Relaxed structures: BeMnPCl

In BeMnPCl, every P atom was replaced by As or Sb. Each began in the structure of BeMnPCl, and the atoms and the lattice relaxed within its symmetry.

BeMnAsCl (Cm), held on the lattice of BeMnPCl, spin-polarized, relaxed in rev-vdW-DF2 (VASP):
{"group": "Cm", "cell": {"a": 14.97, "b": 3.685, "c": 6.229, "beta": 114.23}, "sites": [["As", "2a", 0.0717, 0, 0.2426], ["As", "2a", 0.0717, 0.5, 0.7426], ["Be", "2a", 0.0315, 0.5, 0.0404], ["Be", "2a", 0.0315, 0, 0.5404], ["Cl", "2a", 0.3108, 0.5, 0.6384], ["Cl", "2a", 0.311, 0, 0.1387], ["Mn", "2a", 0.2084, 0.5, 0.2006], ["Mn", "2a", 0.2084, 0, 0.7013]]}
